Relaxed structures: Sn2SSe

Films of Sn2SSe with (100) faces were cut to different thicknesses. Each has the bulk's composition, and bare surfaces. Indices refer to the conventional cell of the ordered crystal (Pmn21). The in-plane lattice was held at the bulk's, and all atoms relaxed.

Sn2SSe (Pmn21), relaxed in PBE (GPAW):
{"group": "Pmn2_1", "cell": {"a": 4.104, "b": 11.625, "c": 4.527}, "sites": [["S", "2a", 0, 0.9029, 0.5078], ["Se", "2a", 0, 0.3948, 0.9744], ["Sn", "2a", 0, 0.125, 0.6283], ["Sn", "2a", 0, 0.6323, 0.8895]]}

The (100) surface of Sn2SSe (Pmn21), 4.1 Å film, relaxed in PBE (GPAW):
8
Lattice="11.6237 0 0 0 4.5281 0 0 0 15.0543" pbc="T T F"
Se 5.873 2.264 5.902
Sn 10.675 0 6.283
Sn 7.253 0 6.902
S 1.427 0 7.354
S 10.196 2.264 7.7
Sn 4.371 2.264 8.152
Sn 0.949 2.264 8.772
Se 5.75 0 9.153

The (100) surface of Sn2SSe (Pmn21), 6.2 Å film, relaxed in PBE (GPAW):
12
Lattice="11.6237 0 0 0 4.5281 0 0 0 17.1085" pbc="T T F"
Sn 4.462 2.231 6.631
Se 7.015 2.247 6.567
S 1.083 4.449 6.65
Sn 10.29 4.432 6.728
Se 4.449 0.001 8.554
Sn 7.246 0.087 8.554
S 10.34 2.304 8.554
Sn 1.382 2.587 8.554
Sn 10.29 4.432 10.38
Sn 4.462 2.231 10.477
Se 7.015 2.247 10.542
S 1.083 4.449 10.459

The (100) surface of Sn2SSe (Pmn21), 8.2 Å film, relaxed in PBE (GPAW):
16
Lattice="11.6237 0 0 0 4.5281 0 0 0 19.1628" pbc="T T F"
Se 7.072 2.263 6.378
S 1.191 0.001 6.643
Sn 4.429 2.263 6.757
Sn 10.313 0.001 6.874
Sn 7.291 4.526 8.146
Sn 1.45 2.266 8.221
S 10.491 2.264 8.433
Se 4.562 4.527 8.499
S 1.133 0 10.729
Se 7.062 2.263 10.663
Sn 10.174 0.002 10.942
Sn 4.333 2.262 11.016
Sn 1.311 2.265 12.289
Sn 7.195 4.527 12.406
S 10.433 2.265 12.52
Se 4.551 4.527 12.785
